Crystal record: CaGeN2 (R-3m)

CaGeN2 was modelled from CaCN2 (R-3m) by replacing C by Ge.

Quantum ESPRESSO relaxed the cell in PBEsol, with GBRV 1.5 ultrasoft PBEsol pseudopotentials, cutoffs of 60 Ry for the orbitals and 480 Ry for the density, and Gaussian smearing of 0.02 eV. That geometry also served for the hybrid HSE06@PBE (GPAW). A copy was also relaxed with the machine-learned potential PET-OMat-S and r2SCAN (VASP).

Computing times, on virtual CPUs of a shared server
Method | k-points | One run
PBEsol (Quantum ESPRESSO) | 10×10×10 | 4.1 min on 1 CPU
r2SCAN (VASP) | 10×10×10 | not given
HSE06@PBE (GPAW) | 6×6×6 | not given
PET-OMat-S | n/a | under 1 s on 1 CPU
One run is the wall time to compute the 4-atom cell from scratch, at fixed geometry with those k-points, plus any analysis of its bands, orbitals and charges, which differs between methods.

data_CaGeN2
_symmetry_space_group_name_H-M 'R-3m'
_symmetry_Int_Tables_number 166
_cell_length_a 3.715
_cell_length_b 3.715
_cell_length_c 17.303
_cell_angle_alpha 90
_cell_angle_beta 90
_cell_angle_gamma 120
loop_
_atom_site_label
_atom_site_fract_x
_atom_site_fract_y
_atom_site_fract_z
Ge1 0 0 0.5
N1 0 0 0.4024
Ca1 0 0 0

Ca has 6 N at 2.46 Å.

Property | Method and value
Band gap (eV) | PBEsol gives 0.77, HSE06@PBE gives 1.82, r2SCAN gives 1.14
Formation energy (eV/atom) | PBEsol gives −0.257, PET-OMat-S gives −0.257
Volume per atom (Å³) | PBEsol gives 17.24, PET-OMat-S gives 18.10, r2SCAN gives 17.82
Mean static permittivity | PBEsol gives 9.7
Harmonic-mean electron mass (m_e) | PBEsol gives 0.288
Harmonic-mean hole mass (m_e) | PBEsol gives 0.82
Long-wavelength refractive index | PBEsol gives 2.31
Highest TO phonon at Γ (cm⁻¹) | PBEsol gives 957, PET-OMat-S gives 931

In PBEsol the gap is indirect; the valence edge is mainly N p.

At 0 K, PBEsol finds it unstable against strain.